Mn11IrRh3 (Fm-3m)

The starting structure is that of Sc11Ir4 (Fm-3m), with Sc replaced by Mn, and the Ir on one of its sites replaced by Rh.

VASP relaxed the atoms and the lattice in PBE, with PBE PAW potentials (Mn_pv, Rh_pv, Ir), a 520 eV cutoff, Gaussian smearing of 0.1 eV and 4×4×4 k-points along the computed cell's own vectors. The spins are collinear and spin–orbit coupling is left out, so no moment has an orbital part. An atom's moment is the part within a sphere round it, so the atoms' moments needn't add up to the cell's. In a test, such moments on V to Ni lay typically 0.2 to 0.4 μB from measured ordered moments.

Computing times, on virtual CPUs of a shared server
Method | k-points | Work | Runs | Total CPU time
PBE (VASP) | 4×4×4 | 1 cell of 30 atoms, relaxed | 7 | 7.7 h
A total includes any relaxation, mostly from another method's geometry, and further runs for band edges, spin states, other properties or references, whose cells and meshes can differ.

The PBE formation energy is against the pure elements, each relaxed by the same method, and has no fitted corrections. In a test on known compounds, such values lay typically 0.05 eV per atom from measured enthalpies, and over 0.18 in one case of ten.

The crystal is cubic (Fm-3m). Its 30-atom cell in fractional coordinates:
a, b, c = 8.527, 8.527, 8.527 Å; α, β, γ = 60°, 60°, 60°
Mn 0.1476 0.5573 0.1476
Mn 0.8524 0.8524 0.4427
Mn 0.8524 0.8524 0.8524
Mn 0.4427 0.8524 0.8524
Mn 0.1476 0.1476 0.1476
Mn 0.5573 0.1476 0.1476
Mn 0.1476 0.1476 0.5573
Mn 0.8524 0.4427 0.8524
Mn 0.2191 0.2191 0.7809
Mn 0.2191 0.7809 0.7809
Mn 0.7809 0.2191 0.2191
Mn 0.2191 0.7809 0.2191
Mn 0.7809 0.2191 0.7809
Mn 0.7809 0.7809 0.2191
Mn 0.6225 0.1324 0.6225
Mn 0.3775 0.3775 0.8676
Mn 0.8676 0.3775 0.3775
Mn 0.3775 0.3775 0.3775
Mn 0.1324 0.6225 0.6225
Mn 0.6225 0.6225 0.6225
Mn 0.6225 0.6225 0.1324
Mn 0.3775 0.8676 0.3775
Rh 0.5 0 0.5
Rh 0 0.5 0
Rh 0 0 0.5
Rh 0.5 0 0
Rh 0 0.5 0.5
Rh 0.5 0.5 0
Ir 0.5 0.5 0.5
Ir 0 0 0

Spin moments in μB, in the same order of atoms:
PBE: 3.20 3.20 3.20 3.20 3.20 3.20 3.20 3.20 3.31 3.31 3.31 3.31 3.31 3.31 3.42 3.42 3.42 3.42 3.42 3.42 3.42 3.42 0.43 0.43 0.43 0.43 0.43 0.43 0.30 0.24

Property | Method and value
Net spin moment of the 30-atom cell | PBE gives 78.12 μB
Formation energy | PBE gives 0.296 eV/atom
Volume | PBE gives 14.61 Å³ per atom

In PBE the state given has parallel spins, and no gap or one of under 0.1 eV. Its spins started with sizes of 4 μB on Mn. The crystal was relaxed from a start with parallel spins. No other order was tried, so the true one is left open. The relaxation kept the symmetry of the atoms and their starting spins. Any distortions of under 0.02 Å were then averaged out.

As the formation energy is positive, the crystal is unstable against its elements in this method.